Relaxed structures: Li2Se

Films of Li2Se with (111) faces were cut to different thicknesses. Each has the bulk's composition, and bare surfaces. The in-plane lattice was held at the bulk's, and all atoms relaxed.

Li2Se (Fm-3m), relaxed in PBE+D3 (Quantum ESPRESSO):
{"group": "Fm-3m", "cell": {"a": 5.883}, "sites": [["Li", "8c", 0.25, 0.25, 0.25], ["Se", "4a", 0, 0, 0]]}

Li2Se (Fm-3m), relaxed in PBEsol+D3(BJ) (SIESTA):
{"group": "Fm-3m", "cell": {"a": 5.863}, "sites": [["Li", "8c", 0.25, 0.25, 0.25], ["Se", "4a", 0, 0, 0]]}

The (111) surface of Li2Se (Fm-3m), 3.4 Å film, relaxed in PBEsol (ABINIT):
3
Lattice="4.209 0 0 -2.1045 3.6451 0 0 0 14.7166" pbc="T T F"
Li 0 0 6.627
Se 0 2.43 7.358
Li 2.105 1.215 8.09

The (111) surface of Li2Se (Fm-3m), 3.4 Å film, relaxed in PBE+D3 (Quantum ESPRESSO):
3
Lattice="4.1599 0 0 -2.0799 3.6025 0 0 0 14.7166" pbc="T T F"
Li 0 0 6.607
Se 0 2.402 7.358
Li 2.08 1.201 8.109

The (111) surface of Li2Se (Fm-3m), 3.4 Å film, relaxed in PBEsol+D3(BJ) (SIESTA):
3
Lattice="4.1461 0 0 -2.073 3.5906 0 0 0 14.7166" pbc="T T F"
Li 0 0 6.52
Se 0 2.394 7.358
Li 2.073 1.197 8.197

The (111) surface of Li2Se (Fm-3m), 6.9 Å film, relaxed in PBEsol (ABINIT):
6
Lattice="4.209 0 0 -2.1045 3.6451 0 0 0 18.1498" pbc="T T F"
Li 0 0 6.674
Se 0 2.43 7.323
Li 2.105 1.215 8.252
Li 0 2.43 9.898
Se 2.105 1.215 10.827
Li 0 0 11.476

The (111) surface of Li2Se (Fm-3m), 6.9 Å film, relaxed in PBE+D3 (Quantum ESPRESSO):
6
Lattice="4.1599 0 0 -2.0799 3.6025 0 0 0 18.1498" pbc="T T F"
Li 0 0 6.663
Se 0 2.402 7.321
Li 2.08 1.201 8.263
Li 0 2.402 9.887
Se 2.08 1.201 10.829
Li 0 0 11.487

The (111) surface of Li2Se (Fm-3m), 6.9 Å film, relaxed in SCAN (GPAW):
6
Lattice="4.2367 0 0 -2.1184 3.6691 0 0 0 18.1498" pbc="T T F"
Li 0 0 6.653
Se 0 2.446 7.312
Li 2.118 1.223 8.245
Li 0 2.446 9.905
Se 2.118 1.223 10.838
Li 0 0 11.497

The (111) surface of Li2Se (Fm-3m), 6.9 Å film, relaxed in PBEsol+D3(BJ) (SIESTA):
6
Lattice="4.1461 0 0 -2.073 3.5906 0 0 0 18.1498" pbc="T T F"
Li 0 0 6.593
Se 0 2.394 7.313
Li 2.073 1.197 8.274
Li 0 2.394 9.876
Se 2.073 1.197 10.837
Li 0 0 11.556

The (111) surface of Li2Se (Fm-3m), 10.3 Å film, relaxed in PBEsol (ABINIT):
9
Lattice="4.209 0 0 -2.1045 3.6451 0 0 0 21.583" pbc="T T F"
Li 0 0 6.666
Se 0 2.43 7.323
Li 2.105 1.215 8.234
Li 0 2.43 9.919
Se 2.105 1.215 10.792
Li 0 0 11.664
Li 2.105 1.215 13.349
Se 0 0 14.26
Li 0 2.43 14.917

The (111) surface of Li2Se (Fm-3m), 10.3 Å film, relaxed in PBE+D3 (Quantum ESPRESSO):
9
Lattice="4.1599 0 0 -2.0799 3.6025 0 0 0 21.583" pbc="T T F"
Li 0 0 6.677
Se 0 2.402 7.337
Li 2.08 1.201 8.258
Li 0 2.402 9.922
Se 2.08 1.201 10.792
Li 0 0 11.661
Li 2.08 1.201 13.325
Se 0 0 14.246
Li 0 2.402 14.906

The (111) surface of Li2Se (Fm-3m), 10.3 Å film, relaxed in SCAN (GPAW):
9
Lattice="4.2367 0 0 -2.1184 3.6691 0 0 0 21.583" pbc="T T F"
Li 0 0 6.639
Se 0 2.446 7.303
Li 2.118 1.223 8.215
Li 0 2.446 9.911
Se 2.118 1.223 10.792
Li 0 0 11.672
Li 2.118 1.223 13.368
Se 0 0 14.28
Li 0 2.446 14.944

The (111) surface of Li2Se (Fm-3m), 10.3 Å film, relaxed in PBEsol+D3(BJ) (SIESTA):
9
Lattice="4.1461 0 0 -2.073 3.5906 0 0 0 21.583" pbc="T T F"
Li 0 0 6.608
Se 0 2.394 7.335
Li 2.073 1.197 8.265
Li 0 2.394 9.916
Se 2.073 1.197 10.792
Li 0 0 11.667
Li 2.073 1.197 13.318
Se 0 0 14.248
Li 0 2.394 14.975

The (111) surface of Li2Se (Fm-3m), 13.7 Å film, relaxed in PBEsol (ABINIT):
12
Lattice="4.209 0 0 -2.1045 3.6451 0 0 0 25.0162" pbc="T T F"
Li 0 0 6.663
Se 0 2.43 7.321
Li 2.105 1.215 8.234
Li 0 2.43 9.917
Se 2.105 1.215 10.793
Li 0 0 11.648
Li 2.105 1.215 13.368
Se 0 0 14.223
Li 0 2.43 15.099
Li 0 0 16.782
Se 0 2.43 17.695
Li 2.105 1.215 18.353

The (111) surface of Li2Se (Fm-3m), 13.7 Å film, relaxed in PBE+D3 (Quantum ESPRESSO):
12
Lattice="4.1599 0 0 -2.0799 3.6025 0 0 0 25.0162" pbc="T T F"
Li 0 0 6.695
Se 0 2.402 7.355
Li 2.08 1.201 8.276
Li 0 2.402 9.938
Se 2.08 1.201 10.809
Li 0 0 11.657
Li 2.08 1.201 13.359
Se 0 0 14.207
Li 0 2.402 15.079
Li 0 0 16.74
Se 0 2.402 17.661
Li 2.08 1.201 18.322

The (111) surface of Li2Se (Fm-3m), 13.7 Å film, relaxed in SCAN (GPAW):
12
Lattice="4.2367 0 0 -2.1184 3.6691 0 0 0 25.0162" pbc="T T F"
Li 0 0 6.61
Se 0 2.446 7.275
Li 2.118 1.223 8.186
Li 0 2.446 9.888
Se 2.118 1.223 10.771
Li 0 0 11.641
Li 2.118 1.223 13.375
Se 0 0 14.246
Li 0 2.446 15.128
Li 0 0 16.83
Se 0 2.446 17.741
Li 2.118 1.223 18.406

The (111) surface of Li2Se (Fm-3m), 13.7 Å film, relaxed in PBEsol+D3(BJ) (SIESTA):
12
Lattice="4.1461 0 0 -2.073 3.5906 0 0 0 25.0162" pbc="T T F"
Li 0 0 6.631
Se 0 2.394 7.356
Li 2.073 1.197 8.289
Li 0 2.394 9.934
Se 2.073 1.197 10.815
Li 0 0 11.656
Li 2.073 1.197 13.36
Se 0 0 14.202
Li 0 2.394 15.082
Li 0 0 16.728
Se 0 2.394 17.66
Li 2.073 1.197 18.385
